Relaxed structures: NbH2

In NbH2, every Nb atom was replaced by Ti, V or Lu. Each began in the structure of NbH2, and the atoms and the lattice relaxed within its symmetry.

NbH2 (Fm-3m), relaxed in PBEsol (VASP):
{"group": "Fm-3m", "cell": {"a": 4.515}, "sites": [["H", "8c", 0.25, 0.25, 0.25], ["Nb", "4a", 0, 0, 0]]}

NbH2 (Fm-3m), relaxed in LDA (Quantum ESPRESSO):
{"group": "Fm-3m", "cell": {"a": 4.494}, "sites": [["H", "8c", 0.25, 0.25, 0.25], ["Nb", "4a", 0, 0, 0]]}

VH2 (Fm-3m), relaxed in PBEsol (VASP):
{"group": "Fm-3m", "cell": {"a": 4.165}, "sites": [["H", "8c", 0.25, 0.25, 0.25], ["V", "4a", 0, 0, 0]]}

VH2 (Fm-3m), held on the lattice of NbH2, spin-polarized, relaxed in PBEsol (VASP):
{"group": "Fm-3m", "cell": {"a": 4.515}, "sites": [["H", "8c", 0.25, 0.25, 0.25], ["V", "4a", 0, 0, 0]]}

VH2 (Fm-3m), held on the lattice of NbH2, spin-polarized, relaxed in PBE (CP2K) (doubtful):
{"group": "Fm-3m", "cell": {"a": 4.551}, "sites": [["H", "8c", 0.25, 0.25, 0.25], ["V", "4a", 0, 0, 0]]}
